Relaxed structures: NaLiAg2Cl4

In NaLiAg2Cl4, one Li atom in 4 was replaced by Ca, Cd or Pb. All runs used one cell of 32 atoms, in which the atoms and the lattice relaxed.

Ca substituting for Li in NaLiAg2Cl4 (Pmm2), 1 in 4, relaxed in PBEsol:
{"group": "Fmm2", "cell": {"a": 10.784, "b": 15.555, "c": 15.728}, "sites": [["Ag", "4a", 0, 0, 0.011], ["Ag", "4a", 0, 0, 0.4964], ["Ag", "8c", 0, 0.247, 0.5048], ["Ag", "16e", 0.2474, 0.1275, 0.3717], ["Ca", "4a", 0, 0, 0.7594], ["Cl", "8b", 0.25, 0.25, 0.2492], ["Cl", "8b", 0.25, 0.25, 0.4964], ["Cl", "8c", 0, 0.1225, 0.3649], ["Cl", "8c", 0, 0.1255, 0.1391], ["Cl", "8c", 0, 0.1264, 0.6378], ["Cl", "8c", 0, 0.1338, 0.87], ["Cl", "8d", 0.2458, 0, 0.9932], ["Cl", "8d", 0.2481, 0, 0.247], ["Li", "4a", 0, 0, 0.2534], ["Li", "8c", 0, 0.2415, 0.2536], ["Na", "16e", 0.2475, 0.1265, 0.1202]]}

Cd substituting for Li in NaLiAg2Cl4 (Pmm2), 1 in 4, relaxed in PBEsol:
{"group": "Fmm2", "cell": {"a": 10.893, "b": 15.623, "c": 15.358}, "sites": [["Ag", "4a", 0, 0, 0.4996], ["Ag", "4a", 0, 0, 0.9917], ["Ag", "8c", 0, 0.2497, 0.9954], ["Ag", "16e", 0.2492, 0.1258, 0.6296], ["Cd", "4a", 0, 0, 0.2421], ["Cl", "8b", 0.25, 0.25, 0.0054], ["Cl", "8b", 0.25, 0.25, 0.2504], ["Cl", "8c", 0, 0.1187, 0.6283], ["Cl", "8c", 0, 0.1247, 0.3789], ["Cl", "8c", 0, 0.1272, 0.8613], ["Cl", "8c", 0, 0.1399, 0.127], ["Cl", "8d", 0.2345, 0, 0.0071], ["Cl", "8d", 0.2353, 0, 0.7508], ["Li", "4a", 0, 0, 0.7462], ["Li", "8c", 0, 0.2376, 0.7396], ["Na", "16e", 0.2482, 0.1258, 0.8784]]}

Pb substituting for Li in NaLiAg2Cl4 (Pmm2), 1 in 4, relaxed in PBEsol:
{"group": "Fmm2", "cell": {"a": 10.892, "b": 16.022, "c": 15.134}, "sites": [["Ag", "4a", 0, 0, 0.0075], ["Ag", "4a", 0, 0, 0.4941], ["Ag", "8c", 0, 0.2447, 0.4894], ["Ag", "16e", 0.2493, 0.1294, 0.6277], ["Cl", "8b", 0.25, 0.25, 0.0037], ["Cl", "8b", 0.25, 0.25, 0.254], ["Cl", "8c", 0, 0.1164, 0.6336], ["Cl", "8c", 0, 0.1194, 0.8703], ["Cl", "8c", 0, 0.1287, 0.3727], ["Cl", "8c", 0, 0.168, 0.1344], ["Cl", "8d", 0.2396, 0, 0.7475], ["Cl", "8d", 0.2442, 0, 0.5086], ["Li", "4a", 0, 0, 0.7418], ["Li", "8c", 0, 0.2298, 0.7516], ["Na", "16e", 0.2495, 0.1239, 0.3787], ["Pb", "4a", 0, 0, 0.1993]]}
